Relaxed structures: InAl3As2Sb2

Biaxial strain was applied to InAl3As2Sb2 in the (0001) plane. Positive strain is tensile. Indices refer to the conventional cell of the ordered crystal (R3m). The atoms and the rest of the lattice relaxed, so that the only stress is the imposed one.

InAl3As2Sb2 (R3m), relaxed in r2SCAN+SOC (our DFT code):
{"group": "R3m", "cell": {"a": 4.269, "c": 41.816}, "sites": [["Al", "3a", 0, 0, 0.2529], ["Al", "3a", 0, 0, 0.5001], ["Al", "3a", 0, 0, 0.7471], ["As", "3a", 0, 0, 0.0635], ["As", "3a", 0, 0, 0.3115], ["In", "3a", 0, 0, 0.0001], ["Sb", "3a", 0, 0, 0.5638], ["Sb", "3a", 0, 0, 0.811]]}

InAl3As2Sb2 (R3m), relaxed in LDA (CP2K):
{"group": "R3m", "cell": {"a": 4.225, "c": 41.328}, "sites": [["Al", "3a", 0, 0, 0.2527], ["Al", "3a", 0, 0, 0.5], ["Al", "3a", 0, 0, 0.7472], ["As", "3a", 0, 0, 0.0637], ["As", "3a", 0, 0, 0.3115], ["In", "3a", 0, 0, 0.0001], ["Sb", "3a", 0, 0, 0.5638], ["Sb", "3a", 0, 0, 0.811]]}

InAl3As2Sb2 (R3m), -3% biaxial strain in the (0001) plane, relaxed in HSE06 (our DFT code):
{"group": "R3m", "cell": {"a": 4.138, "c": 42.518}, "sites": [["Al", "3a", 0, 0, 0.2524], ["Al", "3a", 0, 0, 0.4993], ["Al", "3a", 0, 0, 0.7465], ["As", "3a", 0, 0, 0.689], ["As", "3a", 0, 0, 0.9369], ["In", "3a", 0, 0, 0.9991], ["Sb", "3a", 0, 0, 0.1898], ["Sb", "3a", 0, 0, 0.4369]]}

InAl3As2Sb2 (R3m), -3% biaxial strain in the (0001) plane, relaxed in PBEsol (our DFT code):
{"group": "R3m", "cell": {"a": 4.131, "c": 42.426}, "sites": [["Al", "3a", 0, 0, 0.2525], ["Al", "3a", 0, 0, 0.4993], ["Al", "3a", 0, 0, 0.7464], ["As", "3a", 0, 0, 0.6889], ["As", "3a", 0, 0, 0.9369], ["In", "3a", 0, 0, 0.999], ["Sb", "3a", 0, 0, 0.1899], ["Sb", "3a", 0, 0, 0.437]]}

InAl3As2Sb2 (R3m), -3% biaxial strain in the (0001) plane, relaxed in r2SCAN (our DFT code):
{"group": "R3m", "cell": {"a": 4.142, "c": 42.506}, "sites": [["Al", "3a", 0, 0, 0.2525], ["Al", "3a", 0, 0, 0.4993], ["Al", "3a", 0, 0, 0.7465], ["As", "3a", 0, 0, 0.689], ["As", "3a", 0, 0, 0.9368], ["In", "3a", 0, 0, 0.9991], ["Sb", "3a", 0, 0, 0.1898], ["Sb", "3a", 0, 0, 0.4369]]}

InAl3As2Sb2 (R3m), -3% biaxial strain in the (0001) plane, relaxed in r2SCAN+SOC (our DFT code):
{"group": "R3m", "cell": {"a": 4.141, "c": 42.503}, "sites": [["Al", "3a", 0, 0, 0.2525], ["Al", "3a", 0, 0, 0.4993], ["Al", "3a", 0, 0, 0.7465], ["As", "3a", 0, 0, 0.689], ["As", "3a", 0, 0, 0.9369], ["In", "3a", 0, 0, 0.9991], ["Sb", "3a", 0, 0, 0.1898], ["Sb", "3a", 0, 0, 0.4369]]}

InAl3As2Sb2 (R3m), -3% biaxial strain in the (0001) plane, relaxed in LDA (CP2K):
{"group": "R3m", "cell": {"a": 4.099, "c": 42.035}, "sites": [["Al", "3a", 0, 0, 0.2533], ["Al", "3a", 0, 0, 0.5006], ["Al", "3a", 0, 0, 0.7476], ["As", "3a", 0, 0, 0.0633], ["As", "3a", 0, 0, 0.3109], ["In", "3a", 0, 0, 0.001], ["Sb", "3a", 0, 0, 0.563], ["Sb", "3a", 0, 0, 0.8103]]}

InAl3As2Sb2 (R3m), -1.5% biaxial strain in the (0001) plane, relaxed in HSE06 (our DFT code):
{"group": "R3m", "cell": {"a": 4.202, "c": 42.165}, "sites": [["Al", "3a", 0, 0, 0.2526], ["Al", "3a", 0, 0, 0.4996], ["Al", "3a", 0, 0, 0.7469], ["As", "3a", 0, 0, 0.6887], ["As", "3a", 0, 0, 0.9367], ["In", "3a", 0, 0, 0.9995], ["Sb", "3a", 0, 0, 0.1894], ["Sb", "3a", 0, 0, 0.4366]]}

InAl3As2Sb2 (R3m), -1.5% biaxial strain in the (0001) plane, relaxed in PBEsol (our DFT code):
{"group": "R3m", "cell": {"a": 4.195, "c": 42.045}, "sites": [["Al", "3a", 0, 0, 0.2532], ["Al", "3a", 0, 0, 0.5004], ["Al", "3a", 0, 0, 0.7472], ["As", "3a", 0, 0, 0.0634], ["As", "3a", 0, 0, 0.3114], ["In", "3a", 0, 0, 0.0005], ["Sb", "3a", 0, 0, 0.5634], ["Sb", "3a", 0, 0, 0.8105]]}

InAl3As2Sb2 (R3m), -1.5% biaxial strain in the (0001) plane, relaxed in r2SCAN (our DFT code):
{"group": "R3m", "cell": {"a": 4.206, "c": 42.156}, "sites": [["Al", "3a", 0, 0, 0.2527], ["Al", "3a", 0, 0, 0.4996], ["Al", "3a", 0, 0, 0.7468], ["As", "3a", 0, 0, 0.6888], ["As", "3a", 0, 0, 0.9366], ["In", "3a", 0, 0, 0.9995], ["Sb", "3a", 0, 0, 0.1894], ["Sb", "3a", 0, 0, 0.4365]]}

InAl3As2Sb2 (R3m), -1.5% biaxial strain in the (0001) plane, relaxed in r2SCAN+SOC (our DFT code):
{"group": "R3m", "cell": {"a": 4.205, "c": 42.152}, "sites": [["Al", "3a", 0, 0, 0.2532], ["Al", "3a", 0, 0, 0.5004], ["Al", "3a", 0, 0, 0.7473], ["As", "3a", 0, 0, 0.0634], ["As", "3a", 0, 0, 0.3112], ["In", "3a", 0, 0, 0.0005], ["Sb", "3a", 0, 0, 0.5635], ["Sb", "3a", 0, 0, 0.8106]]}

InAl3As2Sb2 (R3m), -1.5% biaxial strain in the (0001) plane, relaxed in LDA (CP2K):
{"group": "R3m", "cell": {"a": 4.162, "c": 41.675}, "sites": [["Al", "3a", 0, 0, 0.253], ["Al", "3a", 0, 0, 0.5003], ["Al", "3a", 0, 0, 0.7474], ["As", "3a", 0, 0, 0.0635], ["As", "3a", 0, 0, 0.3112], ["In", "3a", 0, 0, 0.0006], ["Sb", "3a", 0, 0, 0.5634], ["Sb", "3a", 0, 0, 0.8107]]}

InAl3As2Sb2 (R3m), +1.5% biaxial strain in the (0001) plane, relaxed in HSE06 (our DFT code):
{"group": "R3m", "cell": {"a": 4.33, "c": 41.51}, "sites": [["Al", "3a", 0, 0, 0.2526], ["Al", "3a", 0, 0, 0.4998], ["Al", "3a", 0, 0, 0.747], ["As", "3a", 0, 0, 0.0637], ["As", "3a", 0, 0, 0.3117], ["In", "3a", 0, 0, 0.9997], ["Sb", "3a", 0, 0, 0.5641], ["Sb", "3a", 0, 0, 0.8114]]}

InAl3As2Sb2 (R3m), +1.5% biaxial strain in the (0001) plane, relaxed in PBEsol (our DFT code):
{"group": "R3m", "cell": {"a": 4.323, "c": 41.327}, "sites": [["Al", "3a", 0, 0, 0.2526], ["Al", "3a", 0, 0, 0.4998], ["Al", "3a", 0, 0, 0.7468], ["As", "3a", 0, 0, 0.0638], ["As", "3a", 0, 0, 0.3119], ["In", "3a", 0, 0, 0.9997], ["Sb", "3a", 0, 0, 0.5642], ["Sb", "3a", 0, 0, 0.8113]]}

InAl3As2Sb2 (R3m), +1.5% biaxial strain in the (0001) plane, relaxed in r2SCAN (our DFT code):
{"group": "R3m", "cell": {"a": 4.334, "c": 41.5}, "sites": [["Al", "3a", 0, 0, 0.2526], ["Al", "3a", 0, 0, 0.4998], ["Al", "3a", 0, 0, 0.7469], ["As", "3a", 0, 0, 0.0637], ["As", "3a", 0, 0, 0.3117], ["In", "3a", 0, 0, 0.9997], ["Sb", "3a", 0, 0, 0.5641], ["Sb", "3a", 0, 0, 0.8113]]}

InAl3As2Sb2 (R3m), +1.5% biaxial strain in the (0001) plane, relaxed in r2SCAN+SOC (our DFT code):
{"group": "R3m", "cell": {"a": 4.333, "c": 41.495}, "sites": [["Al", "3a", 0, 0, 0.2526], ["Al", "3a", 0, 0, 0.4998], ["Al", "3a", 0, 0, 0.7469], ["As", "3a", 0, 0, 0.0637], ["As", "3a", 0, 0, 0.3117], ["In", "3a", 0, 0, 0.9997], ["Sb", "3a", 0, 0, 0.5641], ["Sb", "3a", 0, 0, 0.8113]]}

InAl3As2Sb2 (R3m), +1.5% biaxial strain in the (0001) plane, relaxed in LDA (CP2K):
{"group": "R3m", "cell": {"a": 4.289, "c": 40.994}, "sites": [["Al", "3a", 0, 0, 0.2531], ["Al", "3a", 0, 0, 0.5002], ["Al", "3a", 0, 0, 0.7476], ["As", "3a", 0, 0, 0.6882], ["As", "3a", 0, 0, 0.9361], ["In", "3a", 0, 0, 0.0003], ["Sb", "3a", 0, 0, 0.1886], ["Sb", "3a", 0, 0, 0.4359]]}

InAl3As2Sb2 (R3m), +3% biaxial strain in the (0001) plane, relaxed in HSE06 (our DFT code):
{"group": "R3m", "cell": {"a": 4.394, "c": 41.21}, "sites": [["Al", "3a", 0, 0, 0.2531], ["Al", "3a", 0, 0, 0.5004], ["Al", "3a", 0, 0, 0.7477], ["As", "3a", 0, 0, 0.688], ["As", "3a", 0, 0, 0.9362], ["In", "3a", 0, 0, 0.0007], ["Sb", "3a", 0, 0, 0.1883], ["Sb", "3a", 0, 0, 0.4356]]}

InAl3As2Sb2 (R3m), +3% biaxial strain in the (0001) plane, relaxed in PBEsol (our DFT code):
{"group": "R3m", "cell": {"a": 4.387, "c": 40.991}, "sites": [["Al", "3a", 0, 0, 0.2523], ["Al", "3a", 0, 0, 0.4995], ["Al", "3a", 0, 0, 0.7466], ["As", "3a", 0, 0, 0.064], ["As", "3a", 0, 0, 0.3122], ["In", "3a", 0, 0, 0.9994], ["Sb", "3a", 0, 0, 0.5645], ["Sb", "3a", 0, 0, 0.8116]]}

InAl3As2Sb2 (R3m), +3% biaxial strain in the (0001) plane, relaxed in r2SCAN (our DFT code):
{"group": "R3m", "cell": {"a": 4.398, "c": 41.196}, "sites": [["Al", "3a", 0, 0, 0.2532], ["Al", "3a", 0, 0, 0.5004], ["Al", "3a", 0, 0, 0.7476], ["As", "3a", 0, 0, 0.688], ["As", "3a", 0, 0, 0.9361], ["In", "3a", 0, 0, 0.0007], ["Sb", "3a", 0, 0, 0.1884], ["Sb", "3a", 0, 0, 0.4356]]}

InAl3As2Sb2 (R3m), +3% biaxial strain in the (0001) plane, relaxed in r2SCAN+SOC (our DFT code):
{"group": "R3m", "cell": {"a": 4.398, "c": 41.191}, "sites": [["Al", "3a", 0, 0, 0.2533], ["Al", "3a", 0, 0, 0.5004], ["Al", "3a", 0, 0, 0.7476], ["As", "3a", 0, 0, 0.688], ["As", "3a", 0, 0, 0.9361], ["In", "3a", 0, 0, 0.0007], ["Sb", "3a", 0, 0, 0.1884], ["Sb", "3a", 0, 0, 0.4356]]}

InAl3As2Sb2 (R3m), +3% biaxial strain in the (0001) plane, relaxed in LDA (CP2K):
{"group": "R3m", "cell": {"a": 4.352, "c": 40.676}, "sites": [["Al", "3a", 0, 0, 0.2533], ["Al", "3a", 0, 0, 0.5005], ["Al", "3a", 0, 0, 0.7478], ["As", "3a", 0, 0, 0.688], ["As", "3a", 0, 0, 0.9359], ["In", "3a", 0, 0, 0.0006], ["Sb", "3a", 0, 0, 0.1883], ["Sb", "3a", 0, 0, 0.4356]]}

InAl3As2Sb2 (R3m), +3% biaxial strain in the (0001) plane, other dimensions held, relaxed in HSE06 (our DFT code):
{"group": "R3m", "cell": {"a": 4.394, "c": 41.829}, "sites": [["Al", "3a", 0, 0, 0.2529], ["Al", "3a", 0, 0, 0.5002], ["Al", "3a", 0, 0, 0.7475], ["As", "3a", 0, 0, 0.6883], ["As", "3a", 0, 0, 0.9364], ["In", "3a", 0, 0, 0.0005], ["Sb", "3a", 0, 0, 0.1884], ["Sb", "3a", 0, 0, 0.4358]]}

InAl3As2Sb2 (R3m), +3% biaxial strain in the (0001) plane, other dimensions held, relaxed in PBEsol (our DFT code):
{"group": "R3m", "cell": {"a": 4.387, "c": 41.679}, "sites": [["Al", "3a", 0, 0, 0.2525], ["Al", "3a", 0, 0, 0.4998], ["Al", "3a", 0, 0, 0.7469], ["As", "3a", 0, 0, 0.0637], ["As", "3a", 0, 0, 0.3119], ["In", "3a", 0, 0, 0.9995], ["Sb", "3a", 0, 0, 0.5643], ["Sb", "3a", 0, 0, 0.8115]]}

InAl3As2Sb2 (R3m), +3% biaxial strain in the (0001) plane, other dimensions held, relaxed in r2SCAN (our DFT code):
{"group": "R3m", "cell": {"a": 4.398, "c": 41.821}, "sites": [["Al", "3a", 0, 0, 0.253], ["Al", "3a", 0, 0, 0.5002], ["Al", "3a", 0, 0, 0.7474], ["As", "3a", 0, 0, 0.6883], ["As", "3a", 0, 0, 0.9364], ["In", "3a", 0, 0, 0.0005], ["Sb", "3a", 0, 0, 0.1885], ["Sb", "3a", 0, 0, 0.4357]]}

InAl3As2Sb2 (R3m), +3% biaxial strain in the (0001) plane, other dimensions held, relaxed in r2SCAN+SOC (our DFT code):
{"group": "R3m", "cell": {"a": 4.398, "c": 41.816}, "sites": [["Al", "3a", 0, 0, 0.253], ["Al", "3a", 0, 0, 0.5002], ["Al", "3a", 0, 0, 0.7474], ["As", "3a", 0, 0, 0.6883], ["As", "3a", 0, 0, 0.9364], ["In", "3a", 0, 0, 0.0005], ["Sb", "3a", 0, 0, 0.1885], ["Sb", "3a", 0, 0, 0.4357]]}

InAl3As2Sb2 (R3m), +3% biaxial strain in the (0001) plane, other dimensions held, relaxed in LDA (CP2K):
{"group": "R3m", "cell": {"a": 4.352, "c": 41.328}, "sites": [["Al", "3a", 0, 0, 0.253], ["Al", "3a", 0, 0, 0.5003], ["Al", "3a", 0, 0, 0.7476], ["As", "3a", 0, 0, 0.6882], ["As", "3a", 0, 0, 0.9362], ["In", "3a", 0, 0, 0.0005], ["Sb", "3a", 0, 0, 0.1884], ["Sb", "3a", 0, 0, 0.4358]]}
